Relaxed structures: GaSb

The crystal structure of GaSb was changed from P4/mmm to Cmcm, rocksalt or Pa-3. The composition was held, and the atoms and the lattice relaxed within each structure's symmetry.

GaSb (P4/mmm), unstable to distortion according to a learned potential, relaxed in PBEsol (GPAW):
{"group": "P4/mmm", "cell": {"a": 3.182, "c": 4.531}, "sites": [["Ga", "1a", 0, 0, 0], ["Sb", "1d", 0.5, 0.5, 0.5]]}

GaSb (Cmcm), relaxed in PBEsol (GPAW):
{"group": "Cmcm", "cell": {"a": 5.646, "b": 6.251, "c": 5.163}, "sites": [["Ga", "4c", 0, 0.3737, 0.75], ["Sb", "4c", 0, 0.1703, 0.25]]}

GaSb (Pa-3), relaxed in PBEsol (GPAW):
{"group": "Pa-3", "cell": {"a": 7.464}, "sites": [["Ga", "8c", 0.1602, 0.6602, 0.8398], ["Sb", "8c", 0.1354, 0.1354, 0.1354]]}
